Tetragonal CdPbAsP from first principles

This crystal was built from CdSnP2 (I-42d) by replacing Sn by Pb, then making a 2 + 2 superlattice of P and As (001) planes.

How was it computed?
VASP relaxed the cell in r2SCAN, with PBE PAW potentials (P, As, Cd, Pb_d), a 450 eV cutoff, Gaussian smearing of 0.02 eV. A copy was also relaxed with PBEsol (VASP), the machine-learned potential PET-MAD-S 1.6 and SG4 (VASP).

Computing times, on virtual CPUs of a shared Intel Xeon server
Method | k-points | One run
r2SCAN (VASP) | 5×5×2 | 3 min on 4 CPUs
PBEsol (VASP) | 5×5×2 | 5.9 min on 1 CPU
SG4 (VASP) | 5×5×2 | 2.9 min on 2 CPUs
LAK (VASP) | 5×5×2 | 17 min on 1 CPU
HSE06 (VASP) | 4×4×2 | 17 min on 16 CPUs
PET-MAD-S 1.6 | n/a | under 1 s on 1 CPU
One run is the wall time to compute the 16-atom cell from scratch, at fixed geometry with those k-points, plus any analysis of its bands, orbitals and charges, which differs between methods. Semilocal runs correct the energies, forces and stresses of HSE06 (VASP) for a coarse k-mesh, and a single run's time leaves them out.

The formation energy's elemental references include orthorhombic P. SG4 is a GGA for solids, built on the semiclassical atom's expansion to fourth order.

Where are the atoms?
The crystal is tetragonal, P-4 (No. 81), with a = 6.112 Å, c = 12.206 Å. Its sites are As 4h (0.245, 0.265, 0.6296); P 4h (0.246, 0.249, 0.1205); Cd 2g (1/2, 0, 0.2334), 1a (0, 0, 0), 1d (1/2, 1/2, 1/2); Pb 2g (0, 1/2, 0.2465), 1c (1/2, 1/2, 0), 1b (0, 0, 1/2).

What does the calculation predict?
Property | r2SCAN | PBEsol | PET-MAD-S 1.6 | SG4
Formation energy (eV/atom) | −0.024 | 0.101 | −0.019 | 0.151
Volume per atom (Å³) | 28.50 | 27.98 | 28.38 | 27.83
Bulk modulus (GPa) | n/a | n/a | 52 | n/a

It has no band gap in r2SCAN. It has none in HSE06 either.

What is known of its stability?
At 0 K, PET-MAD-S 1.6 finds no imaginary vibration in a supercell of 64 atoms.